Relaxed structures: BiSbSeTe2

Sheets with different numbers of (100) layers were taken from layered BiSbSeTe2, stacked as in the bulk. Indices refer to the conventional cell of the ordered crystal (C2/m). On the hexagonal axes of the simpler crystal in which Sb and Bi aren't told apart, (100) is of the type {0001}. Each sheet stands free in vacuum, and its atoms and in-plane lattice relaxed.

BiSbSeTe2 (C2/m), relaxed in PBE+D3(BJ) (GPAW):
{"group": "C2/m", "cell": {"a": 19.823, "b": 4.233, "c": 7.348, "beta": 97.01}, "sites": [["Bi", "4i", 0.0917, 0.5, 0.6978], ["Sb", "4i", 0.0912, 0, 0.1954], ["Se", "2b", 0, 0.5, 0], ["Se", "2c", 0, 0, 0.5], ["Te", "4i", 0.1803, 0.5, 0.3844], ["Te", "4i", 0.1812, 0, 0.9022]]}

A sheet of BiSbSeTe2 (C2/m), 1 layer, relaxed in PBE+D3(BJ) (GPAW):
10
Lattice="7.3062 0 0 0 4.2079 0 0 0 20.1346" pbc="T T F"
Te 1.141 0 6.459
Te 4.943 2.104 6.51
Bi 2.429 2.104 8.233
Sb 6.104 0 8.263
Se 3.653 0 10.067
Se 0 2.104 10.067
Sb 1.202 0 11.872
Bi 4.878 2.104 11.902
Te 2.363 2.104 13.624
Te 6.165 0 13.676

A sheet of BiSbSeTe2 (C2/m), 2 layers, relaxed in PBE+D3(BJ) (GPAW):
20
Lattice="7.3252 0 0 0 4.2183 0 0 0 29.9855" pbc="T T F"
Te 1.136 0 6.441
Te 4.957 2.109 6.498
Sb 6.115 0 8.245
Bi 2.427 2.109 8.205
Se 3.654 0 10.034
Se 0.008 2.109 10.047
Sb 1.208 0 11.847
Bi 4.884 2.109 11.85
Te 6.166 0 13.624
Te 2.383 2.109 13.609
Te 3.735 0 16.377
Te 7.277 2.109 16.361
Bi 1.234 0 18.135
Sb 4.91 2.109 18.138
Se 6.11 0 19.938
Se 2.464 2.109 19.951
Sb 0.003 2.109 21.741
Bi 3.691 0 21.78
Te 1.161 0 23.487
Te 4.982 2.109 23.544
